Crystal record: ZrTa3C4 (I4/mmm)

The starting structure is a calculated one, made by putting other elements into a structure from the Materials Project or the Crystallography Open Database and relaxing it with the learned potential PET-OMat.

How was it computed?
The geometry is from r2SCAN (our DFT code, 500 eV cutoff) under symmetry constraints. Values from PBEsol (our DFT code) follow a separate relaxation.

Computing times, on virtual CPUs of a shared AMD EPYC server
Method | k-points | One run
r2SCAN (our DFT code) | 12×12×12 | 49 s on 1 CPU
PBEsol (our DFT code) | 12×12×12 | 39 s on 1 CPU
r2SCAN+D3(BJ)-ATM (our DFT code) | 12×12×12 | 52 s on 1 CPU
HSE06 (our DFT code) | 10×10×10 | 54 s on 8 CPUs
One run is the wall time to compute the 8-atom cell from scratch, at fixed geometry with those k-points, plus any analysis of its bands, orbitals and charges, which differs between methods.

The formation energy's elemental references include diamond-cubic C. The resistivity is only the part that phonons cause in a perfect, ordered crystal, by the Boltzmann equation with harmonic phonons and no thermal expansion. In tests, half of 74 compounds measured 1.1 to 2 times r2SCAN's value, or 1.2 to 2.1 times PBEsol's, in part from their defects. A quarter measured more, carbides often several times as much, and a few about a third less than was computed. Spin-orbit coupling is left out, and can matter with Ta: in tests with Ta, W, Re, Ir and Pt, leaving it out put the resistivity 4 to 36% low. The mean over directions is the inverse of the mean conductivity, and is near a polycrystal's value.

Where are the atoms?
The crystal is tetragonal (I4/mmm). Its primitive cell in JSON:
{"lattice_angstrom": [[-2.258, 2.258, 4.5167], [2.258, -2.258, 4.5167], [2.258, 2.258, -4.5167]], "species": ["C", "C", "C", "C", "Zr", "Ta", "Ta", "Ta"], "fractional": [[0.5, 0.0, 0.5], [0.0, 0.5, 0.5], [0.2531, 0.2531, 0.0], [0.7469, 0.7469, 0.0], [0.0, 0.0, 0.0], [0.5, 0.5, 0.0], [0.75, 0.25, 0.5], [0.25, 0.75, 0.5]]}

What is known of its stability?
At 0 K, r2SCAN finds an imaginary vibration in a supercell of 1000 atoms, which may only come from too few k-points, though PBEsol finds no imaginary vibration in a supercell of 512 atoms.

What does the calculation predict?
Property | r2SCAN | PBEsol
Formation energy (eV/atom) | −0.831 | −0.761
Volume per atom (Å³) | 11.51 | 11.31
Resistivity from phonons at 300 K (mean over directions), in μΩ cm | n/a | 16.9
Bulk modulus (GPa) | n/a | 318

It has no band gap in r2SCAN, and the states at the Fermi level are mainly Ta d and C p. It has none in HSE06 either. GAM in the program VASP disagrees on the formation energy, giving −0.103 eV/atom.